Relaxed structures: TiWO5

Hydrostatic pressure was applied to TiWO5. The atoms and the lattice relaxed at each pressure.

TiWO5 (I4mm), at 1.5 GPa, relaxed in LDA (VASP) (doubtful):
{"group": "I4mm", "cell": {"a": 5.095, "c": 9.117}, "sites": [["O", "2a", 0, 0, 0.001], ["O", "8c", 0.2485, 0.2485, 0.2503], ["Ti", "2a", 0, 0, 0.7994], ["W", "2a", 0, 0, 0.1984]]}

TiWO5 (I4mm), at 1.5 GPa, relaxed in vdW-DF-cx (SIESTA):
{"group": "I4mm", "cell": {"a": 5.159, "c": 9.095}, "sites": [["O", "2a", 0, 0, 0.0012], ["O", "8c", 0.248, 0.248, 0.2505], ["Ti", "2a", 0, 0, 0.797], ["W", "2a", 0, 0, 0.1999]]}

TiWO5 (I4mm), at 3 GPa, relaxed in LDA (VASP) (doubtful):
{"group": "I4mm", "cell": {"a": 5.089, "c": 9.043}, "sites": [["O", "2a", 0, 0, 0.0006], ["O", "8c", 0.2485, 0.2485, 0.2506], ["Ti", "2a", 0, 0, 0.7983], ["W", "2a", 0, 0, 0.1989]]}

TiWO5 (I4mm), at 3 GPa, relaxed in vdW-DF-cx (SIESTA):
{"group": "I4mm", "cell": {"a": 5.153, "c": 9.011}, "sites": [["O", "2a", 0, 0, 0.0007], ["O", "8c", 0.248, 0.248, 0.2508], ["Ti", "2a", 0, 0, 0.7957], ["W", "2a", 0, 0, 0.2005]]}

TiWO5 (I4mm), at 6 GPa, relaxed in LDA (VASP) (doubtful):
{"group": "I4mm", "cell": {"a": 5.081, "c": 8.881}, "sites": [["O", "2a", 0, 0, 0.9994], ["O", "8c", 0.2485, 0.2485, 0.2512], ["Ti", "2a", 0, 0, 0.7956], ["W", "2a", 0, 0, 0.2001]]}

TiWO5 (I4mm), at 6 GPa, relaxed in vdW-DF-cx (SIESTA):
{"group": "I4mm", "cell": {"a": 5.146, "c": 8.83}, "sites": [["O", "2a", 0, 0, 0.9994], ["O", "8c", 0.2479, 0.2479, 0.2515], ["Ti", "2a", 0, 0, 0.7924], ["W", "2a", 0, 0, 0.202]]}
